Relaxed structures: Nb2RuIr9

One point defect at a time was put into Nb2RuIr9: Nb vacancy; Ru-on-Nb antisite; Ru vacancy. The perfect cell has 48 atoms. Its lattice was held, and the atoms relaxed.

Nb2RuIr9 (P4/mmm), relaxed in r2SCAN:
{"group": "P4/mmm", "cell": {"a": 3.874, "c": 11.659}, "sites": [["Ir", "1c", 0.5, 0.5, 0], ["Ir", "2e", 0, 0.5, 0.5], ["Ir", "2h", 0.5, 0.5, 0.3319], ["Ir", "4i", 0, 0.5, 0.1634], ["Nb", "2g", 0, 0, 0.3324], ["Ru", "1a", 0, 0, 0]]}

Nb2RuIr9 (P4/mmm), relaxed in PBEsol:
{"group": "P4/mmm", "cell": {"a": 3.856, "c": 11.608}, "sites": [["Ir", "1c", 0.5, 0.5, 0], ["Ir", "2e", 0, 0.5, 0.5], ["Ir", "2h", 0.5, 0.5, 0.3318], ["Ir", "4i", 0, 0.5, 0.1633], ["Nb", "2g", 0, 0, 0.3325], ["Ru", "1a", 0, 0, 0]]}

A neutral Nb vacancy in Nb2RuIr9 (P4/mmm), 48-atom cell, relaxed in r2SCAN:
{"group": "I4mm", "cell": {"a": 7.747, "c": 23.317}, "sites": [["Ir", "8c", 0.2482, 0.2482, 0.166], ["Ir", "8c", 0.2496, 0.2496, 0.8343], ["Ir", "8c", 0.2496, 0.2496, 0], ["Ir", "8d", 0, 0.2486, 0.75], ["Ir", "8d", 0, 0.2487, 0.2496], ["Ir", "8d", 0, 0.2492, 0.0818], ["Ir", "8d", 0, 0.2492, 0.581], ["Ir", "8d", 0, 0.25, 0.4186], ["Ir", "8d", 0, 0.2502, 0.9184], ["Nb", "2a", 0, 0, 0.3331], ["Nb", "2a", 0, 0, 0.6663], ["Nb", "2a", 0, 0, 0.8345], ["Nb", "4b", 0, 0.5, 0.1673], ["Nb", "4b", 0, 0.5, 0.33], ["Ru", "2a", 0, 0, 0.0011], ["Ru", "2a", 0, 0, 0.4993], ["Ru", "4b", 0, 0.5, 0.0029]]}

A neutral Nb vacancy in Nb2RuIr9 (P4/mmm), 48-atom cell, relaxed in PBEsol:
{"group": "I4mm", "cell": {"a": 7.713, "c": 23.216}, "sites": [["Ir", "8c", 0.2481, 0.2481, 0.1659], ["Ir", "8c", 0.2496, 0.2496, 0], ["Ir", "8c", 0.2497, 0.2497, 0.8343], ["Ir", "8d", 0, 0.2487, 0.2496], ["Ir", "8d", 0, 0.2487, 0.7499], ["Ir", "8d", 0, 0.2491, 0.0818], ["Ir", "8d", 0, 0.2493, 0.5812], ["Ir", "8d", 0, 0.25, 0.4186], ["Ir", "8d", 0, 0.2502, 0.9185], ["Nb", "2a", 0, 0, 0.333], ["Nb", "2a", 0, 0, 0.6664], ["Nb", "2a", 0, 0, 0.8343], ["Nb", "4b", 0, 0.5, 0.1672], ["Nb", "4b", 0, 0.5, 0.3302], ["Ru", "2a", 0, 0, 0.0011], ["Ru", "2a", 0, 0, 0.4994], ["Ru", "4b", 0, 0.5, 0.0026]]}

A neutral Ru-on-Nb antisite in Nb2RuIr9 (P4/mmm), 48-atom cell, relaxed in r2SCAN:
{"group": "I4mm", "cell": {"a": 7.747, "c": 23.317}, "sites": [["Ir", "8c", 0.2473, 0.2473, 0.166], ["Ir", "8c", 0.2498, 0.2498, 0.3339], ["Ir", "8c", 0.2499, 0.2499, 0], ["Ir", "8d", 0, 0.2487, 0.2498], ["Ir", "8d", 0, 0.249, 0.5817], ["Ir", "8d", 0, 0.2494, 0.7496], ["Ir", "8d", 0, 0.2496, 0.0823], ["Ir", "8d", 0, 0.25, 0.4189], ["Ir", "8d", 0, 0.2502, 0.9176], ["Nb", "2a", 0, 0, 0.3341], ["Nb", "2a", 0, 0, 0.6666], ["Nb", "2a", 0, 0, 0.8351], ["Nb", "4b", 0, 0.5, 0.1668], ["Nb", "4b", 0, 0.5, 0.3328], ["Ru", "2a", 0, 0, 0.1627], ["Ru", "2a", 0, 0, 0.4996], ["Ru", "2a", 0, 0, 0], ["Ru", "4b", 0, 0.5, 0.0016]]}

A neutral Ru-on-Nb antisite in Nb2RuIr9 (P4/mmm), 48-atom cell, relaxed in PBEsol:
{"group": "I4mm", "cell": {"a": 7.713, "c": 23.216}, "sites": [["Ir", "8c", 0.2474, 0.2474, 0.166], ["Ir", "8c", 0.2498, 0.2498, 0.3339], ["Ir", "8c", 0.2499, 0.2499, 0.0001], ["Ir", "8d", 0, 0.2486, 0.2497], ["Ir", "8d", 0, 0.2492, 0.5818], ["Ir", "8d", 0, 0.2494, 0.0823], ["Ir", "8d", 0, 0.2496, 0.7497], ["Ir", "8d", 0, 0.25, 0.4189], ["Ir", "8d", 0, 0.2501, 0.9177], ["Nb", "2a", 0, 0, 0.334], ["Nb", "2a", 0, 0, 0.6667], ["Nb", "2a", 0, 0, 0.8347], ["Nb", "4b", 0, 0.5, 0.1667], ["Nb", "4b", 0, 0.5, 0.3329], ["Ru", "2a", 0, 0, 0.1632], ["Ru", "2a", 0, 0, 0.4997], ["Ru", "2a", 0, 0, 0], ["Ru", "4b", 0, 0.5, 0.0014]]}

A neutral Ru vacancy in Nb2RuIr9 (P4/mmm), 48-atom cell, relaxed in r2SCAN:
{"group": "I4/mmm", "cell": {"a": 7.747, "c": 23.317}, "sites": [["Ir", "8h", 0.2492, 0.2492, 0.5], ["Ir", "16m", 0.2498, 0.2498, 0.3341], ["Ir", "16n", 0, 0.2483, 0.4183], ["Ir", "16n", 0, 0.2504, 0.25], ["Ir", "16n", 0, 0.2518, 0.0811], ["Nb", "4e", 0, 0, 0.1657], ["Nb", "4e", 0, 0, 0.3321], ["Nb", "8g", 0, 0.5, 0.1631], ["Ru", "2b", 0, 0, 0.5], ["Ru", "4c", 0, 0.5, 0]]}

A neutral Ru vacancy in Nb2RuIr9 (P4/mmm), 48-atom cell, relaxed in PBEsol:
{"group": "I4/mmm", "cell": {"a": 7.713, "c": 23.216}, "sites": [["Ir", "8h", 0.2493, 0.2493, 0.5], ["Ir", "16m", 0.2499, 0.2499, 0.3341], ["Ir", "16n", 0, 0.2483, 0.4183], ["Ir", "16n", 0, 0.2504, 0.25], ["Ir", "16n", 0, 0.2516, 0.0811], ["Nb", "4e", 0, 0, 0.1657], ["Nb", "4e", 0, 0, 0.3322], ["Nb", "8g", 0, 0.5, 0.1635], ["Ru", "2b", 0, 0, 0.5], ["Ru", "4c", 0, 0.5, 0]]}
